Relaxed structures: MnFe6Co

In MnFe6Co, one Co atom in 4 was replaced by Cu, Pd or Ir. All runs used one cell of 32 atoms, in which the atoms and the lattice relaxed.

Cu substituting for Co in MnFe6Co (P4/mmm), 1 in 4, spin-polarized, relaxed in PBE:
{"group": "I4/mmm", "cell": {"a": 8.022, "c": 11.318}, "sites": [["Co", "2b", 0, 0, 0.5], ["Co", "4e", 0, 0, 0.2487], ["Cu", "2a", 0, 0, 0], ["Fe", "8f", 0.25, 0.25, 0.25], ["Fe", "8h", 0.2483, 0.2483, 0], ["Fe", "16n", 0, 0.2506, 0.3756], ["Fe", "16n", 0, 0.2538, 0.1265], ["Mn", "4c", 0, 0.5, 0], ["Mn", "4d", 0, 0.5, 0.25]]}

Pd substituting for Co in MnFe6Co (P4/mmm), 1 in 4, spin-polarized, relaxed in PBE:
{"group": "I4/mmm", "cell": {"a": 8.071, "c": 11.359}, "sites": [["Co", "2b", 0, 0, 0.5], ["Co", "4e", 0, 0, 0.2496], ["Fe", "8f", 0.25, 0.25, 0.25], ["Fe", "8h", 0.25, 0.25, 0], ["Fe", "16n", 0, 0.25, 0.3757], ["Fe", "16n", 0, 0.2584, 0.1286], ["Mn", "4c", 0, 0.5, 0], ["Mn", "4d", 0, 0.5, 0.25], ["Pd", "2a", 0, 0, 0]]}

Ir substituting for Co in MnFe6Co (P4/mmm), 1 in 4, spin-polarized, relaxed in PBE:
{"group": "I4/mmm", "cell": {"a": 8.068, "c": 11.36}, "sites": [["Co", "2b", 0, 0, 0.5], ["Co", "4e", 0, 0, 0.2506], ["Fe", "8f", 0.25, 0.25, 0.25], ["Fe", "8h", 0.2498, 0.2498, 0.5], ["Fe", "16n", 0, 0.25, 0.3756], ["Fe", "16n", 0, 0.2563, 0.1274], ["Ir", "2a", 0, 0, 0], ["Mn", "4c", 0, 0.5, 0], ["Mn", "4d", 0, 0.5, 0.25]]}
